Relaxed structures: FeTaSe4

In a sheet of FeTaSe4, every Ta atom was replaced by Nb or Sb. Each began in the structure of FeTaSe4, and the atoms and the in-plane lattice relaxed within its symmetry.

A sheet of FeNbSe4, relaxed in PBE:
6
Lattice="3.4189 0 0 0 5.6384 0 0 0 16.3572" pbc="T T F"
Se 1.709 1.032 6.488
Se 0 3.646 6.679
Nb 0 0.084 8.179
Fe 1.709 2.778 8.179
Se 0 3.646 9.679
Se 1.709 1.032 9.869

A sheet of FeSbSe4, spin-polarized, not the ground state, relaxed in PBE:
6
Lattice="3.5683 0 0 0 6.4737 0 0 0 16.3438" pbc="T T F"
Se 1.784 1.39 6.521
Se 0 4.032 6.7
Sb 0 0.014 8.172
Fe 1.784 3.168 8.172
Se 0 4.032 9.644
Se 1.784 1.39 9.823
